Trigonal SbAs3P12 from first principles

SbAs3P12 was modelled from AsP3 (R3m) by replacing 25% of the As by Sb in an ordered pattern.

Method
We optimised the atoms and lattice with plane-wave rev-vdW-DF2 in VASP, keeping the symmetry. We then ran the hybrid HSE06+D3(BJ) (VASP) on the result.

Computing times, on virtual CPUs of a shared Intel Xeon server
Method | k-points | One run
rev-vdW-DF2 (VASP) | 6×6×6 | 2.7 min on 12 CPUs
r2SCAN+D3(BJ) (VASP) | 6×6×6 | 3.5 min on 4 CPUs
HSE06+D3(BJ) (VASP) | 6×6×6 | 33 min on 16 CPUs
One run is the wall time to compute the 16-atom cell from scratch, at fixed geometry with those k-points, plus any analysis of its bands, orbitals and charges, which differs between methods. HSE06+D3(BJ) (VASP) takes its exact exchange from every second k-point along each axis.

The formation energy's elemental references include orthorhombic P. HSE06+D3(BJ) tends to make a metal's bands too wide and its moments too large, so a GGA is often nearer to measurement. The density of states is a broadened average over interpolated bands, and can be 20% or more from the value at the Fermi level itself.

Structure
{"space_group": "R3m (No. 160, hexagonal axes)", "abc_angstrom": [6.997, 6.997, 23.156], "angles": [90, 90, 120], "sites": [["P", "9b", 0.1677, 0.3355, 0.1681], ["P", "3a", 0, 0, 0.8378], ["P", "9b", 0.3228, 0.1614, 0.2917], ["P", "3a", 0, 0, 0.6259], ["P", "9b", 0.3364, 0.1682, 0.1197], ["P", "3a", 0, 0, 0.4504], ["Sb", "3a", 0, 0, 0.0216], ["As", "9b", 0.0014, 0.5007, 0.0151]]}

Stability
In rev-vdW-DF2 it is unstable against its elements.

Properties
Property | rev-vdW-DF2 | HSE06+D3(BJ)
Formation energy (eV/atom) | 0.105 | n/a
Volume per atom (Å³) | 20.45 | n/a
Density of states within 0.4 eV of E_F (states/eV per atom) | 0.21 | 0.13

It has no band gap in rev-vdW-DF2, and the states at the Fermi level are mainly P p. It has none in HSE06+D3(BJ) either.